Relaxed structures: GeSb2Te4

Sheets with different numbers of (0001) layers were taken from layered GeSb2Te4, stacked as in the bulk. Each sheet stands free in vacuum, and its atoms and in-plane lattice relaxed.

GeSb2Te4 (R3m), relaxed in optB88-vdW (CP2K):
{"group": "R3m", "cell": {"a": 4.362, "c": 42.522}, "sites": [["Ge", "3a", 0, 0, 0.5693], ["Sb", "3a", 0, 0, 0.4274], ["Sb", "3a", 0, 0, 0.998], ["Te", "3a", 0, 0, 0.1346], ["Te", "3a", 0, 0, 0.29], ["Te", "3a", 0, 0, 0.7116], ["Te", "3a", 0, 0, 0.8691]]}

A sheet of GeSb2Te4 (R3m), 1 layer, relaxed in LDA (VASP):
7
Lattice="4.1691 0 0 -2.0845 3.6105 0 0 0 24.0009" pbc="T T F"
Te 0 0 6.583
Ge 2.085 1.204 7.98
Te 0 2.407 10.002
Sb 0 0 11.752
Te 2.085 1.204 13.741
Sb 0 2.407 15.736
Te 0 0 17.451

A sheet of GeSb2Te4 (R3m), 1 layer, relaxed in optB88-vdW (CP2K):
7
Lattice="4.3143 0 0 -2.1571 3.7363 0 0 0 24.0009" pbc="T T F"
Te 0 0 6.238
Ge 2.157 1.245 7.672
Te 0 2.491 10.045
Sb 0 0 11.809
Te 2.157 1.245 13.866
Sb 0 2.491 15.933
Te 0 0 17.683
